Crystal record: Fe4Ni2GaPb (P-4m2)

Fe4Ni2GaPb was modelled from Fe2NiGa (F-43m) by making a 1 + 1 superlattice of Ga and Al (001) planes, then replacing Al by In, then replacing In by Pb.

Method
VASP relaxed the cell in PBEsol, with PBE PAW potentials (Fe, Ni, Ga_d, Pb_d), a 450 eV cutoff, Gaussian smearing of 0.1 eV. That geometry also served for r2SCAN (GPAW) and MS-B86bl (VASP). A copy was also relaxed with the machine-learned potential SevenNet-l3i5.

Computing times, on virtual CPUs of a shared Intel Xeon server
Method | k-points | One run
PBEsol (VASP) | 9×9×6 | not given
r2SCAN (GPAW) | 9×9×6 | 4.7 min on 8 CPUs
MS-B86bl (VASP) | 9×9×6 | not given
SevenNet-l3i5 | n/a | under 1 s on 1 CPU
PBEsol+DMFT (w2dynamics) | 12×12×8 | not given
One run is the wall time to compute the 8-atom cell from scratch, at fixed geometry with those k-points, plus any analysis of its bands, orbitals and charges, which differs between methods. DMFT's k-points and times are for primitive cells, which can have fewer atoms, and one run covers its bands and all the iterations of its loop.

MS-B86bl is a meta-GGA “made simple”, meant for molecules on metals. The density of states is a broadened average over interpolated bands, and can be 20% or more from the value at the Fermi level itself. The spins were started parallel, and another order may lie lower.

Structure
The crystal is tetragonal (P-4m2). Its primitive cell in extended XYZ format, in Å:
8
Lattice="3.9487 0 0 0 3.9487 0 0 0 6.4207" pbc="T T T"
Fe 0 0 6.286
Fe 1.974 1.974 3.345
Fe 1.974 0 1.605
Fe 0 1.974 4.816
Ni 1.974 1.974 6.254
Ni 0 0 3.377
Pb 0 1.974 1.605
Ga 1.974 0 4.816

Properties
Property | Method and value
Formation energy (eV/atom) | PBEsol gives 0.073, SevenNet-l3i5 gives 0.057
Spin moment per atom (μB) | PBEsol gives 1.19, r2SCAN gives 1.37, MS-B86bl gives 1.27
Volume per atom (Å³) | PBEsol gives 12.51, SevenNet-l3i5 gives 13.04
Bulk modulus (GPa) | SevenNet-l3i5 gives 127
Density of states at E_F (states/eV per atom) | PBEsol gives 0.73, r2SCAN gives 0.51, MS-B86bl gives 0.53

It has no band gap in PBEsol, and the states at the Fermi level are mainly Fe d and Ni d. Dynamical mean-field theory (PBEsol+DMFT in w2dynamics; U = 6.6 eV and J = 0.82 eV on Fe d; U = 8.5 eV and J = 0.93 eV on Ni d) describes the paramagnet at 600 K. Such results depend on U and J. The paramagnet is a bad metal, in which d electrons of Fe scatter too strongly to form quasiparticles, so it has no mass enhancement. It has unscreened d moments of up to 2.4 μB.

Stability
At 0 K, SevenNet-l3i5 finds no imaginary vibration in a supercell of 64 atoms. In PBEsol it is unstable against its elements.